Relaxed structures: Sn2Ge2SSe3

Hydrostatic pressure was applied to Sn2Ge2SSe3. The atoms and the lattice relaxed at each pressure.

Sn2Ge2SSe3 (Pm), at 1.5 GPa, relaxed in r2SCAN+rVV10 (VASP):
{"group": "Pm", "cell": {"a": 4.448, "b": 3.902, "c": 10.977, "beta": 90.04}, "sites": [["Ge", "1a", 0.6187, 0, 0.3896], ["Ge", "1b", 0.3558, 0.5, 0.6111], ["S", "1a", 0.0163, 0, 0.6402], ["Se", "1a", 0.5186, 0, 0.1593], ["Se", "1b", 0.4885, 0.5, 0.8409], ["Se", "1b", 0.9923, 0.5, 0.3665], ["Sn", "1a", 0.9113, 0, 0.8726], ["Sn", "1b", 0.0986, 0.5, 0.1198]]}

Sn2Ge2SSe3 (Pm), at 1.5 GPa, relaxed in rev-vdW-DF2 (VASP):
{"group": "Pm", "cell": {"a": 4.356, "b": 3.963, "c": 11.064, "beta": 90.22}, "sites": [["Ge", "1a", 0.6157, 0, 0.3897], ["Ge", "1b", 0.3581, 0.5, 0.6117], ["S", "1a", 0.0046, 0, 0.6378], ["Se", "1a", 0.5273, 0, 0.1577], ["Se", "1b", 0.004, 0.5, 0.368], ["Se", "1b", 0.4798, 0.5, 0.844], ["Sn", "1a", 0.9209, 0, 0.8719], ["Sn", "1b", 0.0897, 0.5, 0.1193]]}

Sn2Ge2SSe3 (Pm), at 1.5 GPa, relaxed in LDA (CP2K):
{"group": "Pm", "cell": {"a": 4.293, "b": 3.885, "c": 10.755, "beta": 90.14}, "sites": [["Ge", "1a", 0.6184, 0, 0.396], ["Ge", "1b", 0.3567, 0.5, 0.6067], ["S", "1a", 0.0053, 0, 0.6351], ["Se", "1a", 0.529, 0, 0.1599], ["Se", "1b", 0.0022, 0.5, 0.3695], ["Se", "1b", 0.4775, 0.5, 0.8431], ["Sn", "1a", 0.9114, 0, 0.8722], ["Sn", "1b", 0.0996, 0.5, 0.1175]]}

Sn2Ge2SSe3 (Pm), at 3 GPa, relaxed in r2SCAN+rVV10 (VASP):
{"group": "Pm", "cell": {"a": 4.359, "b": 3.887, "c": 10.858, "beta": 90.08}, "sites": [["Ge", "1a", 0.6155, 0, 0.3921], ["Ge", "1b", 0.3593, 0.5, 0.609], ["S", "1a", 0.0135, 0, 0.6389], ["Se", "1a", 0.5195, 0, 0.1592], ["Se", "1b", 0.4874, 0.5, 0.8416], ["Se", "1b", 0.9952, 0.5, 0.3674], ["Sn", "1a", 0.919, 0, 0.874], ["Sn", "1b", 0.0907, 0.5, 0.1178]]}

Sn2Ge2SSe3 (Pm), at 3 GPa, relaxed in rev-vdW-DF2 (VASP):
{"group": "Pm", "cell": {"a": 4.285, "b": 3.94, "c": 10.938, "beta": 90.27}, "sites": [["Ge", "1a", 0.6119, 0, 0.3923], ["Ge", "1b", 0.3621, 0.5, 0.6097], ["S", "1a", 0.003, 0, 0.6366], ["Se", "1a", 0.5264, 0, 0.1579], ["Se", "1b", 0.0055, 0.5, 0.3685], ["Se", "1b", 0.4805, 0.5, 0.8446], ["Sn", "1a", 0.9289, 0, 0.8731], ["Sn", "1b", 0.0816, 0.5, 0.1173]]}

Sn2Ge2SSe3 (Pm), at 3 GPa, relaxed in LDA (CP2K):
{"group": "Pm", "cell": {"a": 4.227, "b": 3.866, "c": 10.668, "beta": 90.19}, "sites": [["Ge", "1a", 0.615, 0, 0.3974], ["Ge", "1b", 0.3608, 0.5, 0.6058], ["S", "1a", 0.0039, 0, 0.6345], ["Se", "1a", 0.5287, 0, 0.1596], ["Se", "1b", 0.0038, 0.5, 0.3696], ["Se", "1b", 0.4773, 0.5, 0.8438], ["Sn", "1a", 0.9174, 0, 0.8734], ["Sn", "1b", 0.0929, 0.5, 0.1159]]}

Sn2Ge2SSe3 (Pm), at 4.5 GPa, relaxed in r2SCAN+rVV10 (VASP):
{"group": "Pm", "cell": {"a": 4.287, "b": 3.872, "c": 10.766, "beta": 90.11}, "sites": [["Ge", "1a", 0.613, 0, 0.3944], ["Ge", "1b", 0.362, 0.5, 0.6071], ["S", "1a", 0.011, 0, 0.6379], ["Se", "1a", 0.5199, 0, 0.1595], ["Se", "1b", 0.4866, 0.5, 0.8419], ["Se", "1b", 0.9978, 0.5, 0.368], ["Sn", "1a", 0.9259, 0, 0.8749], ["Sn", "1b", 0.0837, 0.5, 0.1164]]}

Sn2Ge2SSe3 (Pm), at 4.5 GPa, relaxed in rev-vdW-DF2 (VASP):
{"group": "Pm", "cell": {"a": 4.219, "b": 3.923, "c": 10.841, "beta": 90.29}, "sites": [["Ge", "1a", 0.6071, 0, 0.394], ["Ge", "1b", 0.3678, 0.5, 0.6084], ["S", "1a", 0.0028, 0, 0.6358], ["Se", "1a", 0.5241, 0, 0.1579], ["Se", "1b", 0.0062, 0.5, 0.3689], ["Se", "1b", 0.4825, 0.5, 0.845], ["Sn", "1a", 0.9377, 0, 0.8741], ["Sn", "1b", 0.0718, 0.5, 0.1159]]}

Sn2Ge2SSe3 (Pm), at 4.5 GPa, relaxed in LDA (CP2K):
{"group": "Pm", "cell": {"a": 4.163, "b": 3.837, "c": 10.627, "beta": 90.19}, "sites": [["Ge", "1a", 0.6104, 0, 0.3986], ["Ge", "1b", 0.3662, 0.5, 0.6049], ["S", "1a", 0.0024, 0, 0.6343], ["Se", "1a", 0.5275, 0, 0.1597], ["Se", "1b", 0.006, 0.5, 0.3696], ["Se", "1b", 0.4781, 0.5, 0.8438], ["Sn", "1a", 0.926, 0, 0.8743], ["Sn", "1b", 0.0834, 0.5, 0.1149]]}
